Relaxed structures: Ga2AlP3

Films of Ga2AlP3 were cut with (010) or (100) faces. Each has the bulk's composition, and bare surfaces. Indices refer to the conventional cell of the ordered crystal (Imm2). On the cubic axes of the simpler crystal in which Al and Ga aren't told apart, (010) is of the type {110} and (100) is of the type {110}. The in-plane lattice was held at the bulk's, and all atoms relaxed.

The (100) surface of Ga2AlP3 (Imm2), 11.7 Å film, relaxed in PBE:
36
Lattice="11.684 0 0 0 5.5048 0 0 0 22.7399" pbc="T T F"
P 0 4.18 6.302
P 3.896 4.189 6.299
P 7.788 4.189 6.299
Ga 1.951 3.051 6.937
Al 5.842 3.064 6.943
Ga 9.733 3.051 6.937
Al 0 5.398 8.35
Ga 3.895 5.406 8.362
Ga 7.789 5.406 8.362
P 1.943 1.271 8.469
P 5.842 1.286 8.471
P 9.741 1.271 8.469
Ga 1.947 2.67 10.431
Al 5.842 2.663 10.436
Ga 9.737 2.67 10.431
P 0 4.062 10.354
P 3.9 4.052 10.364
P 7.784 4.052 10.364
Al 0 5.416 12.304
Ga 3.895 5.422 12.309
Ga 7.789 5.422 12.309
P 1.942 1.299 12.376
P 5.842 1.31 12.386
P 9.742 1.299 12.376
P 0 4.038 14.269
P 3.899 4.024 14.271
P 7.785 4.024 14.271
Al 5.842 2.645 14.39
Ga 1.947 2.653 14.378
Ga 9.737 2.653 14.378
Al 0 0.311 15.797
Ga 3.891 0.299 15.802
Ga 7.793 0.299 15.802
P 1.946 1.436 16.441
P 5.842 1.428 16.438
P 9.738 1.436 16.441
